Relaxed structures: Y2Si2O7

In Y2Si2O7, one Y atom in 8 was replaced by Sc, Ti or La. All runs used one cell of 44 atoms, in which the atoms and the lattice relaxed.

Y2Si2O7 (P21/m), relaxed in r2SCAN+D3(BJ)-ATM:
{"group": "P2_1/m", "cell": {"a": 5.023, "b": 8.058, "c": 7.324, "beta": 108.89}, "sites": [["O", "2e", 0.0117, 0.25, 0.6644], ["O", "2e", 0.0714, 0.25, 0.3119], ["O", "2e", 0.4256, 0.75, 0.1849], ["O", "4f", 0.2186, 0.0844, 0.9668], ["O", "4f", 0.3301, 0.58, 0.5938], ["Si", "2e", 0.1531, 0.75, 0.5737], ["Si", "2e", 0.2887, 0.25, 0.8681], ["Y", "4f", 0.2282, 0.5081, 0.2523]]}

Sc substituting for Y in Y2Si2O7 (P21/m), 1 in 8, relaxed in r2SCAN+D3(BJ)-ATM:
44
Lattice="2.6394 0.0063 6.8862 -0.0032 7.9972 0.0085 -10.0115 0.0041 0.0291" pbc="T T T"
O -6.194 4.662 0.244
O -6.225 7.323 0.248
O -1.17 7.277 0.222
O -1.111 4.604 0.314
Si -6.803 5.981 0.931
Si -1.739 5.952 0.94
O -8.366 5.933 1.317
O -3.306 5.981 1.28
Sc 0.611 4.051 1.685
Y -4.48 4.067 1.757
Y -4.459 7.932 1.754
Y 0.51 7.942 1.756
O -0.338 2.119 2.129
O -5.414 2.004 2.166
O -5.882 6.001 2.333
O -0.836 5.999 2.332
O -7.632 0.638 2.846
O -2.555 0.662 2.75
O -7.696 3.368 2.758
O -2.639 3.385 2.823
Si -1.743 2.053 2.918
Si -6.816 2.025 2.951
Si -5.606 6.008 3.979
Si -0.58 5.982 3.964
O -4.774 4.638 4.123
O 0.25 4.609 4.088
O -4.758 7.378 4.101
O 0.248 7.36 4.11
O -1.497 2.01 4.572
O -6.533 2.091 4.609
O -6.994 6.008 4.783
O -1.979 6.002 4.761
Y -7.916 0.076 5.178
Y -2.9 0.073 5.152
Y -2.904 3.941 5.157
Y -7.936 3.954 5.2
O -4.062 2.01 5.64
O 0.959 1.999 5.641
Si -5.615 2.027 6.027
Si -0.601 2.008 5.988
O -6.209 0.682 6.678
O -1.199 0.674 6.662
O -1.182 3.34 6.674
O -6.187 3.336 6.781

Ti substituting for Y in Y2Si2O7 (P21/m), 1 in 8, spin-polarized, relaxed in HSE06:
44
Lattice="2.652 0.024 6.9182 -0.0053 8.002 0.0299 -10.0329 0.0068 0.0192" pbc="T T T"
O -1.135 7.253 0.229
O -6.183 4.654 0.252
O -6.257 7.312 0.267
O -1.023 4.6 0.427
Si -6.811 5.958 0.946
Si -1.701 5.959 1.001
O -8.375 5.886 1.337
O -3.282 5.981 1.285
Ti -9.351 3.993 1.662
Y -4.451 4.072 1.757
Y -4.464 7.942 1.772
Y 0.541 7.942 1.778
O -0.333 2.108 2.137
O -5.454 2.032 2.177
O -5.877 5.99 2.343
O -0.862 6.119 2.403
O -7.785 3.357 2.741
O -2.592 0.708 2.759
O -2.627 3.411 2.846
O -7.646 0.648 2.867
Si -1.739 2.073 2.931
Si -6.855 2.046 2.96
Si -5.609 6.008 3.99
Si -0.577 6.028 4.018
O -4.752 4.658 4.131
O -4.772 7.383 4.108
O 0.241 4.656 4.17
O 0.27 7.392 4.167
O -1.505 2.019 4.591
O -6.579 2.158 4.618
O -6.996 6.002 4.797
O -1.979 6.044 4.816
Y -7.932 0.08 5.193
Y -2.939 0.089 5.176
Y -2.898 3.97 5.18
Y -8.005 3.986 5.269
O -4.093 2.04 5.636
O 0.95 2.004 5.676
Si -0.614 2.011 6.006
Si -5.644 2.054 6.022
O -6.227 0.71 6.678
O -1.229 0.69 6.684
O -1.174 3.348 6.698
O -6.207 3.356 6.797

Ti substituting for Y in Y2Si2O7 (P21/m), 1 in 8, spin-polarized, relaxed in PBEsol:
44
Lattice="2.6234 0.0224 6.8826 -0.004 7.9633 0.0275 -9.9993 0.005 0.0478" pbc="T T T"
O -6.179 4.623 0.25
O -1.149 7.23 0.239
O -6.226 7.3 0.259
O -1.039 4.552 0.372
Si -6.806 5.945 0.934
Si -1.714 5.905 0.98
O -8.377 5.88 1.338
O -3.293 5.948 1.306
Ti -9.357 4.035 1.693
Y -4.48 4.058 1.774
Y -4.462 7.897 1.775
Y 0.495 7.908 1.781
O -0.314 2.124 2.115
O -5.437 2.01 2.165
O -5.869 5.973 2.342
O -0.803 5.969 2.369
O -2.557 0.678 2.738
O -7.772 3.36 2.757
O -2.645 3.406 2.832
O -7.643 0.622 2.87
Si -1.73 2.075 2.906
Si -6.846 2.028 2.955
Si -5.603 5.991 4
Si -0.586 5.978 4.015
O -4.769 4.613 4.139
O -4.756 7.371 4.107
O 0.231 7.376 4.138
O 0.231 4.607 4.22
O -1.507 2.022 4.579
O -6.558 2.122 4.622
O -6.999 5.993 4.809
O -2.015 6.01 4.78
Y -2.907 0.103 5.144
Y -7.915 0.089 5.196
Y -2.892 3.938 5.16
Y -7.942 3.951 5.246
O -4.066 2.023 5.641
O 0.962 1.998 5.662
Si -5.623 2.034 6.043
Si -0.608 2.012 6.003
O -6.219 0.681 6.692
O -1.222 0.671 6.666
O -1.193 3.346 6.698
O -6.201 3.345 6.811

Ti substituting for Y in Y2Si2O7 (P21/m), 1 in 8, spin-polarized, relaxed in r2SCAN:
44
Lattice="2.6417 0.0198 6.9048 -0.0029 8.0089 0.0239 -10.0149 0.0037 0.0273" pbc="T T T"
O -6.189 4.656 0.25
O -1.148 7.26 0.222
O -6.248 7.32 0.259
O -1.037 4.598 0.405
Si -6.811 5.968 0.94
Si -1.711 5.956 0.985
O -8.376 5.901 1.336
O -3.292 5.984 1.279
Ti -9.347 4.014 1.681
Y -4.461 4.075 1.76
Y -4.463 7.945 1.767
Y 0.519 7.952 1.775
O -0.322 2.118 2.128
O -5.438 2.026 2.169
O -5.882 5.998 2.343
O -0.866 6.093 2.388
O -2.567 0.696 2.747
O -7.76 3.363 2.745
O -2.626 3.41 2.835
O -7.631 0.642 2.861
Si -1.729 2.076 2.921
Si -6.838 2.04 2.958
Si -5.607 6.013 3.989
Si -0.581 6.02 4.005
O 0.239 4.644 4.148
O -4.76 4.653 4.133
O -4.769 7.391 4.108
O 0.255 7.394 4.155
O -1.49 2.021 4.581
O -6.551 2.144 4.615
O -6.994 6.009 4.799
O -1.982 6.038 4.807
Y -7.913 0.077 5.19
Y -2.919 0.087 5.162
Y -2.89 3.965 5.17
Y -7.973 3.979 5.253
O -4.074 2.034 5.641
O 0.961 2.004 5.668
Si -5.626 2.048 6.03
Si -0.604 2.013 6.001
O -6.212 0.701 6.682
O -1.216 0.686 6.676
O -1.168 3.351 6.692
O -6.194 3.354 6.801

Ti substituting for Y in Y2Si2O7 (P21/m), 1 in 8, spin-polarized, relaxed in r2SCAN+D3(BJ)-ATM:
44
Lattice="2.6298 0.0166 6.88 -0.0027 7.9926 0.0202 -9.9854 0.0035 0.0332" pbc="T T T"
O -6.182 4.643 0.25
O -1.154 7.248 0.213
O -6.233 7.306 0.255
O -1.042 4.586 0.398
Si -6.801 5.957 0.936
Si -1.718 5.944 0.971
O -8.364 5.894 1.334
O -3.297 5.971 1.266
Ti -9.329 4.014 1.693
Y -4.459 4.068 1.756
Y -4.457 7.926 1.76
Y 0.506 7.938 1.767
O -0.319 2.117 2.116
O -5.418 2.018 2.158
O -5.875 5.986 2.339
O -0.878 6.083 2.376
O -2.555 0.689 2.735
O -7.729 3.359 2.741
O -2.621 3.405 2.823
O -7.608 0.635 2.851
Si -6.816 2.033 2.948
Si -1.725 2.072 2.907
Si -5.594 6 3.981
Si -0.58 6.001 3.986
O -4.754 4.637 4.123
O 0.242 4.623 4.104
O -4.757 7.377 4.099
O 0.252 7.376 4.14
O -1.483 2.016 4.564
O -6.524 2.133 4.603
O -6.977 5.996 4.794
O -1.973 6.015 4.799
Y -2.903 0.083 5.144
Y -7.885 0.077 5.175
Y -7.941 3.966 5.236
Y -2.883 3.951 5.153
O -4.055 2.024 5.633
O 0.965 1.999 5.65
Si -5.606 2.041 6.021
Si -0.598 2.008 5.984
O -6.192 0.693 6.67
O -1.21 0.682 6.657
O -1.161 3.348 6.669
O -6.178 3.346 6.788

La substituting for Y in Y2Si2O7 (P21/m), 1 in 8, relaxed in HSE06:
44
Lattice="2.713 -0.0033 7.0196 0.001 8.1295 -0.0043 -10.1327 -0.0013 -0.0311" pbc="T T T"
O -6.22 4.76 0.235
O -1.214 4.816 0.186
O -6.189 7.433 0.226
O -1.164 7.465 0.244
Si -6.778 6.108 0.921
Si -1.76 6.135 0.927
O -8.338 6.147 1.265
O -3.319 6.114 1.298
Y -4.458 4.123 1.75
Y -4.479 8.068 1.746
La 0.566 4.07 1.761
Y 0.609 8.047 1.757
O -0.432 1.901 2.222
O -5.429 2.028 2.179
O -5.868 6.097 2.33
O -0.846 6.133 2.346
O -7.715 0.686 2.792
O -2.613 3.381 2.839
O -2.707 0.652 2.912
O -7.616 3.413 2.926
Si -6.819 2.009 2.988
Si -1.82 1.986 3.024
Si -5.623 6.09 3.988
Si -0.584 6.125 4.011
O -4.753 4.733 4.117
O -4.784 7.456 4.148
O 0.289 7.473 4.149
O 0.262 4.765 4.196
O -6.576 1.89 4.625
O -1.548 2.03 4.672
O -7.032 6.094 4.771
O -1.985 6.112 4.803
Y -8.015 0.053 5.226
Y -2.956 0.057 5.249
Y -8.024 4.017 5.205
Y -2.941 4.008 5.248
O -4.101 2.03 5.684
O 0.95 2.04 5.693
Si -5.67 2.009 6.013
Si -0.614 2.029 6.07
O -6.264 3.387 6.601
O -6.252 0.721 6.779
O -1.183 0.694 6.769
O -1.198 3.364 6.762
